Relaxed structures: InAlAsP

In InAlAsP, one As atom in 9 was replaced by Si or Sn. All runs used one cell of 36 atoms, in which the atoms and the lattice relaxed.

Si substituting for As in InAlAsP (P3m1), 1 in 9, spin-polarized, relaxed in r2SCAN (VASP):
{"group": "R3m", "cell": {"a": 12.237, "c": 20.198}, "sites": [["Al", "9b", 0.2195, 0.1097, 0.0583], ["Al", "9b", 0.2221, 0.4442, 0.0575], ["Al", "9b", 0.2221, 0.1111, 0.7242], ["As", "3a", 0, 0, 0.3517], ["As", "3a", 0, 0, 0.6845], ["As", "18c", 0.0002, 0.3338, 0.3519], ["In", "3a", 0, 0, 0.2206], ["In", "3a", 0, 0, 0.5537], ["In", "3a", 0, 0, 0.8932], ["In", "18c", 0.0015, 0.334, 0.5546], ["P", "9b", 0.2201, 0.11, 0.8409], ["P", "9b", 0.2215, 0.443, 0.8422], ["P", "9b", 0.222, 0.4439, 0.1749], ["Si", "3a", 0, 0, 0.0193]]}

Si substituting for As in InAlAsP (P3m1), 1 in 9, spin-polarized, relaxed in PBE (VASP):
{"group": "R3m", "cell": {"a": 12.353, "c": 20.361}, "sites": [["Al", "9b", 0.2188, 0.1094, 0.0582], ["Al", "9b", 0.2221, 0.4442, 0.0576], ["Al", "9b", 0.2222, 0.1111, 0.7245], ["As", "3a", 0, 0, 0.3517], ["As", "3a", 0, 0, 0.6847], ["As", "18c", 0.0001, 0.3339, 0.3521], ["In", "3a", 0, 0, 0.2204], ["In", "3a", 0, 0, 0.5535], ["In", "3a", 0, 0, 0.8934], ["In", "18c", 0.0014, 0.3339, 0.5543], ["P", "9b", 0.2199, 0.1099, 0.841], ["P", "9b", 0.2216, 0.4431, 0.8421], ["P", "9b", 0.222, 0.444, 0.1748], ["Si", "3a", 0, 0, 0.0196]]}

Sn substituting for As in InAlAsP (P3m1), 1 in 9, spin-polarized, relaxed in r2SCAN (VASP):
{"group": "R3m", "cell": {"a": 12.298, "c": 20.3}, "sites": [["Al", "9b", 0.2163, 0.4326, 0.7284], ["Al", "9b", 0.2219, 0.111, 0.3914], ["Al", "9b", 0.2219, 0.4438, 0.3898], ["As", "3a", 0, 0, 0.3517], ["As", "3a", 0, 0, 0.6843], ["As", "18c", 0.0001, 0.3349, 0.0184], ["In", "3a", 0, 0, 0.2202], ["In", "3a", 0, 0, 0.5533], ["In", "3a", 0, 0, 0.8846], ["In", "18c", 0.0028, 0.3338, 0.5546], ["P", "9b", 0.2206, 0.4412, 0.8446], ["P", "9b", 0.2219, 0.4437, 0.1752], ["P", "9b", 0.2219, 0.4438, 0.5057], ["Sn", "3a", 0, 0, 0.0185]]}

Sn substituting for As in InAlAsP (P3m1), 1 in 9, spin-polarized, relaxed in PBE (VASP):
{"group": "R3m", "cell": {"a": 12.417, "c": 20.472}, "sites": [["Al", "9b", 0.2164, 0.4328, 0.7285], ["Al", "9b", 0.2219, 0.1109, 0.3916], ["Al", "9b", 0.2219, 0.4437, 0.39], ["As", "3a", 0, 0, 0.3517], ["As", "3a", 0, 0, 0.6845], ["As", "18c", 0.0001, 0.3348, 0.0185], ["In", "3a", 0, 0, 0.2198], ["In", "3a", 0, 0, 0.5532], ["In", "3a", 0, 0, 0.8847], ["In", "18c", 0.0028, 0.3337, 0.5543], ["P", "9b", 0.2206, 0.4412, 0.8445], ["P", "9b", 0.2219, 0.4438, 0.1752], ["P", "9b", 0.222, 0.444, 0.5058], ["Sn", "3a", 0, 0, 0.0188]]}
